Relaxed structures: Ba2FeNbO6

The amount of F in Ba2FeNbO6 was varied, by putting it in place of one O atom (next to 2 Fe) in cells of 20 and 10 atoms. In each cell the atoms and the lattice relaxed.

Ba2FeNbO6 (P4/mmm), spin-polarized, not the ground state, relaxed in r2SCAN (GPAW):
{"group": "P4/mmm", "cell": {"a": 4.039, "c": 8.282}, "sites": [["Ba", "2h", 0.5, 0.5, 0.2698], ["Fe", "1b", 0, 0, 0.5], ["Nb", "1a", 0, 0, 0], ["O", "2e", 0, 0.5, 0.5], ["O", "2f", 0, 0.5, 0], ["O", "2g", 0, 0, 0.2355]]}

Ba2FeNbO6 (P4/mmm), spin-polarized, not the ground state, relaxed in PBE (CP2K):
{"group": "P4/mmm", "cell": {"a": 4.065, "c": 8.458}, "sites": [["Ba", "2h", 0.5, 0.5, 0.2689], ["Fe", "1b", 0, 0, 0.5], ["Nb", "1a", 0, 0, 0], ["O", "2e", 0, 0.5, 0.5], ["O", "2f", 0, 0.5, 0], ["O", "2g", 0, 0, 0.234]]}

F substituting for O (next to 2 Fe) in Ba2FeNbO6 (P4/mmm), 8.33% F, spin-polarized, not the ground state, relaxed in PBEsol (VASP):
20
Lattice="4.0596 0 3.9874 -4.0596 0 3.9874 0 -8.1555 0" pbc="T T T"
O -2.023 -6.202 2.013
O 1.986 -6.203 2.013
F -0.019 -4.084 2.013
O -2.023 -1.966 2.013
O 1.986 -1.966 2.013
Nb -2.043 -0.007 2.013
O -0.018 -0.007 2.013
Nb 2.007 -0.007 2.013
Ba -0.018 -5.992 4.011
Ba 4.041 -5.992 4.002
O -2.048 -4.084 4.007
O 2.011 -4.084 4.006
Ba -0.018 -2.177 4.011
Ba 4.041 -2.177 4.002
O -2.048 -0.007 4.006
O 2.011 -0.007 4.007
Fe -1.913 -4.084 6
O -0.019 -4.084 6
Fe 1.876 -4.084 6
O -0.019 -0.007 6

F substituting for O (next to 2 Fe) in Ba2FeNbO6 (P4/mmm), 16.7% F, spin-polarized, not the ground state, relaxed in PBEsol (VASP):
10
Lattice="4.103 0 0 0 0 -4.017 0 8.0712 0" pbc="T T T"
O 2.035 0 -4.001
Ba 4.087 2.109 -4.001
O 2.035 4.036 -4.001
Ba 4.087 5.963 -4.001
Nb 2.035 0 -1.992
O 4.087 0 -1.992
O 2.035 1.962 -1.992
Fe 2.035 4.036 -1.992
F 4.087 4.036 -1.992
O 2.035 6.109 -1.992

F substituting for O (next to 2 Fe) in Ba2FeNbO6 (P4/mmm), 16.7% F, spin-polarized, not the ground state, relaxed in r2SCAN (GPAW):
10
Lattice="4.1384 0 0 0 0 -4.035 0 8.2638 0" pbc="T T T"
O 2.053 0 -4.019
Ba 4.122 2.146 -4.019
O 2.053 4.132 -4.019
Ba 4.122 6.118 -4.019
Nb 2.053 0 -2.001
O 4.122 0 -2.001
O 2.053 1.95 -2.001
Fe 2.053 4.132 -2.001
F 4.122 4.132 -2.001
O 2.053 6.314 -2.001
